Relaxed structures: Sn6Ge5Si

One point defect at a time was put into Sn6Ge5Si: Ge vacancy (site 4 of 5); H interstitial. The perfect cell has 24 atoms. Its lattice was held, and the atoms relaxed.

Sn6Ge5Si (P1), relaxed in r2SCAN:
24
Lattice="0 -8.6442 0 2.5068 -4.3221 -7.0676 8.7146 -2.161 7.0467" pbc="T T T"
Ge 5.004 -12.966 -3.567
Ge 5.004 -8.644 -3.567
Sn 1.415 -10.805 -3.506
Sn 1.415 -6.483 -3.506
Si 7.294 -12.966 -2.76
Si 7.294 -8.644 -2.76
Ge 3.924 -10.805 -2.699
Ge 3.924 -6.483 -2.699
Sn 7.358 -8.645 -0.132
Sn 7.358 -4.323 -0.132
Sn 3.704 -6.483 -0.004
Sn 3.704 -2.161 -0.004
Ge 0.147 -8.644 0.097
Ge 0.147 -4.322 0.097
Sn 10.04 -12.966 0.775
Sn 10.04 -8.644 0.775
Ge 6.19 -10.806 0.876
Ge 6.19 -6.483 0.876
Ge 2.46 -8.644 0.968
Ge 2.46 -4.322 0.968
Sn 6.074 -6.483 3.534
Sn 6.074 -2.161 3.534
Sn 8.733 -10.805 4.537
Sn 8.733 -6.482 4.537

Sn6Ge5Si (P1), relaxed in PBE:
24
Lattice="0 -8.7614 0 2.5396 -4.3807 -7.1551 8.8316 -2.1903 7.135" pbc="T T T"
Ge 5.078 -13.142 -3.606
Sn 1.434 -10.951 -3.552
Ge 5.078 -8.761 -3.606
Sn 1.434 -6.57 -3.552
Si 7.395 -13.143 -2.792
Si 7.395 -8.762 -2.792
Ge 3.977 -10.953 -2.732
Ge 3.977 -6.572 -2.732
Sn 7.453 -8.761 -0.139
Sn 7.453 -4.38 -0.139
Sn 3.754 -6.571 -0.004
Sn 3.754 -2.19 -0.004
Ge 0.15 -8.761 0.101
Ge 0.15 -4.38 0.101
Sn 10.169 -13.142 0.781
Sn 10.169 -8.762 0.781
Ge 6.271 -10.952 0.886
Ge 6.271 -6.571 0.886
Ge 2.497 -8.762 0.982
Ge 2.497 -4.381 0.982
Sn 6.15 -6.571 3.581
Sn 6.15 -2.19 3.581
Sn 8.847 -10.951 4.594
Sn 8.847 -6.571 4.594

A neutral Ge vacancy (site 4 of 5) in Sn6Ge5Si (P1), 24-atom cell, relaxed in r2SCAN:
23
Lattice="0 -8.6442 0 2.5068 -4.3221 -7.0676 8.7146 -2.161 7.0467" pbc="T T T"
Sn 1.392 -10.781 -3.501
Ge 5.048 -8.581 -3.53
Sn 1.689 -6.336 -3.485
Si 6.795 -13.174 -2.766
Ge 3.912 -10.661 -2.678
Si 7.345 -8.722 -2.737
Ge 4.291 -6.28 -2.706
Sn 7.343 -8.688 -0.098
Sn 7.296 -4.401 -0.145
Ge 0.149 -8.634 0.034
Sn 3.764 -6.457 -0.036
Sn 3.729 -2.186 0.003
Ge 0.157 -4.318 0.082
Sn 10.021 -12.96 0.75
Ge 2.471 -8.628 0.765
Sn 10.057 -8.638 0.786
Ge 6.203 -10.863 0.924
Ge 6.193 -6.547 0.98
Ge 2.471 -4.337 0.987
Sn 5.893 -6.715 3.619
Sn 6.003 -2.14 3.585
Sn 8.781 -10.648 4.451
Sn 8.673 -6.511 4.513

A neutral Ge vacancy (site 4 of 5) in Sn6Ge5Si (P1), 24-atom cell, relaxed in PBE:
23
Lattice="0 -8.7614 0 2.5396 -4.3807 -7.1551 8.8316 -2.1903 7.135" pbc="T T T"
Ge 5.122 -8.688 -3.577
Sn 1.398 -10.929 -3.547
Sn 1.732 -6.415 -3.527
Si 6.864 -13.366 -2.815
Si 7.444 -8.844 -2.773
Ge 4.388 -6.33 -2.76
Ge 3.958 -10.795 -2.714
Sn 7.39 -4.465 -0.166
Sn 7.429 -8.809 -0.105
Sn 3.811 -6.558 -0.057
Sn 3.775 -2.207 0.005
Ge 0.163 -8.756 0.054
Ge 0.163 -4.373 0.087
Sn 10.152 -13.138 0.751
Sn 10.178 -8.755 0.794
Ge 6.286 -11.02 0.935
Ge 2.513 -8.742 0.851
Ge 6.27 -6.634 0.986
Ge 2.521 -4.404 0.993
Sn 6.082 -2.172 3.637
Sn 5.954 -6.816 3.663
Sn 8.906 -10.782 4.522
Sn 8.776 -6.61 4.569

A neutral H interstitial in Sn6Ge5Si (P1), 24-atom cell, relaxed in r2SCAN:
25
Lattice="0 -8.6442 0 2.5068 -4.3221 -7.0676 8.7146 -2.161 7.0467" pbc="T T T"
Ge 5.017 -12.931 -3.571
Ge 4.915 -8.653 -3.578
Sn 1.418 -10.803 -3.525
Sn 1.479 -6.404 -3.526
Si 7.279 -12.879 -2.736
Ge 3.91 -10.806 -2.688
Si 7.141 -8.859 -2.711
Ge 3.973 -6.443 -2.709
Sn 7.399 -12.93 -0.12
Sn 7.392 -8.582 -0.142
Sn 3.696 -10.768 0.005
Sn 3.714 -6.447 -0.028
Ge 0.171 -8.591 0.12
Ge 0.176 -4.273 0.086
Sn 10.074 -12.907 0.764
Ge 6.212 -10.741 0.794
Sn 10.07 -8.602 0.757
Ge 6.193 -6.44 0.852
Ge 2.487 -8.597 0.975
Ge 2.48 -4.302 0.968
Sn 6.399 -10.305 3.371
Sn 6.111 -6.49 3.503
H 5.415 -3.308 3.808
Sn 8.742 -6.457 4.536
Sn 8.897 -10.749 4.569

A neutral H interstitial in Sn6Ge5Si (P1), 24-atom cell, relaxed in PBE:
25
Lattice="0 -8.7614 0 2.5396 -4.3807 -7.1551 8.8316 -2.1903 7.135" pbc="T T T"
Ge 5.089 -13.11 -3.616
Sn 1.437 -10.946 -3.575
Ge 4.988 -8.77 -3.617
Sn 1.493 -6.475 -3.581
Si 7.381 -13.051 -2.773
Ge 3.963 -10.956 -2.72
Si 7.235 -8.991 -2.731
Ge 4.018 -6.53 -2.742
Sn 7.501 -13.103 -0.13
Sn 7.485 -8.701 -0.136
Sn 3.742 -10.913 0.005
Sn 3.762 -6.537 -0.029
Ge 0.17 -8.704 0.12
Ge 0.182 -4.328 0.09
Sn 10.207 -13.078 0.767
Ge 6.29 -10.891 0.802
Sn 10.202 -8.718 0.758
Ge 6.274 -6.523 0.857
Ge 2.52 -8.713 0.986
Ge 2.52 -4.361 0.981
Sn 6.481 -10.46 3.421
Sn 6.192 -6.578 3.546
H 5.488 -3.364 3.882
Sn 9.027 -10.886 4.623
Sn 8.857 -6.536 4.595
